Relaxed structures: ScAl2N3

Hydrostatic pressure was applied to ScAl2N3. The atoms and the lattice relaxed at each pressure.

ScAl2N3 (P3m1), relaxed in r2SCAN (VASP):
{"group": "P3m1", "cell": {"a": 3.195, "c": 7.968}, "sites": [["Al", "1a", 0, 0, 0.9913], ["Al", "1c", "2/3", "1/3", 0.6784], ["N", "1a", 0, 0, 0.228], ["N", "1b", "1/3", "2/3", 0.6026], ["N", "1c", "2/3", "1/3", 0.9164], ["Sc", "1b", "1/3", "2/3", 0.3332]]}

ScAl2N3 (P3m1), at 4 GPa, relaxed in r2SCAN (VASP):
{"group": "P3m1", "cell": {"a": 3.171, "c": 7.919}, "sites": [["Al", "1a", 0, 0, 0.9911], ["Al", "1c", "2/3", "1/3", 0.6783], ["N", "1a", 0, 0, 0.2277], ["N", "1b", "1/3", "2/3", 0.6028], ["N", "1c", "2/3", "1/3", 0.9163], ["Sc", "1b", "1/3", "2/3", 0.3337]]}

ScAl2N3 (P3m1), at 4 GPa, relaxed in PBEsol (Quantum ESPRESSO):
{"group": "P3m1", "cell": {"a": 3.168, "c": 7.896}, "sites": [["Al", "1a", 0, 0, 0.9917], ["Al", "1c", "2/3", "1/3", 0.6771], ["N", "1a", 0, 0, 0.2299], ["N", "1b", "1/3", "2/3", 0.601], ["N", "1c", "2/3", "1/3", 0.9165], ["Sc", "1b", "1/3", "2/3", 0.3338]]}

ScAl2N3 (P3m1), at 8 GPa, relaxed in r2SCAN (VASP):
{"group": "P3m1", "cell": {"a": 3.149, "c": 7.873}, "sites": [["Al", "1a", 0, 0, 0.9909], ["Al", "1c", "2/3", "1/3", 0.6783], ["N", "1a", 0, 0, 0.2274], ["N", "1b", "1/3", "2/3", 0.6029], ["N", "1c", "2/3", "1/3", 0.9163], ["Sc", "1b", "1/3", "2/3", 0.3342]]}

ScAl2N3 (P3m1), at 8 GPa, relaxed in PBEsol (Quantum ESPRESSO):
{"group": "P3m1", "cell": {"a": 3.146, "c": 7.849}, "sites": [["Al", "1a", 0, 0, 0.9915], ["Al", "1c", "2/3", "1/3", 0.6771], ["N", "1a", 0, 0, 0.2296], ["N", "1b", "1/3", "2/3", 0.6011], ["N", "1c", "2/3", "1/3", 0.9164], ["Sc", "1b", "1/3", "2/3", 0.3342]]}

ScAl2N3 (P3m1), at 12 GPa, relaxed in r2SCAN (VASP):
{"group": "P3m1", "cell": {"a": 3.129, "c": 7.832}, "sites": [["Al", "1a", 0, 0, 0.9907], ["Al", "1c", "2/3", "1/3", 0.6783], ["N", "1a", 0, 0, 0.2271], ["N", "1b", "1/3", "2/3", 0.603], ["N", "1c", "2/3", "1/3", 0.9162], ["Sc", "1b", "1/3", "2/3", 0.3346]]}

ScAl2N3 (P3m1), at 12 GPa, relaxed in PBEsol (Quantum ESPRESSO):
{"group": "P3m1", "cell": {"a": 3.125, "c": 7.806}, "sites": [["Al", "1a", 0, 0, 0.9914], ["Al", "1c", "2/3", "1/3", 0.6771], ["N", "1a", 0, 0, 0.2293], ["N", "1b", "1/3", "2/3", 0.6012], ["N", "1c", "2/3", "1/3", 0.9164], ["Sc", "1b", "1/3", "2/3", 0.3346]]}

ScAl2N3 (P3m1), at 16 GPa, relaxed in r2SCAN (VASP):
{"group": "P3m1", "cell": {"a": 3.11, "c": 7.793}, "sites": [["Al", "1a", 0, 0, 0.9906], ["Al", "1c", "2/3", "1/3", 0.6782], ["N", "1a", 0, 0, 0.2269], ["N", "1b", "1/3", "2/3", 0.6031], ["N", "1c", "2/3", "1/3", 0.9161], ["Sc", "1b", "1/3", "2/3", 0.335]]}

ScAl2N3 (P3m1), at 16 GPa, relaxed in PBEsol (Quantum ESPRESSO):
{"group": "P3m1", "cell": {"a": 3.106, "c": 7.766}, "sites": [["Al", "1a", 0, 0, 0.9912], ["Al", "1c", "2/3", "1/3", 0.6771], ["N", "1a", 0, 0, 0.229], ["N", "1b", "1/3", "2/3", 0.6013], ["N", "1c", "2/3", "1/3", 0.9163], ["Sc", "1b", "1/3", "2/3", 0.335]]}
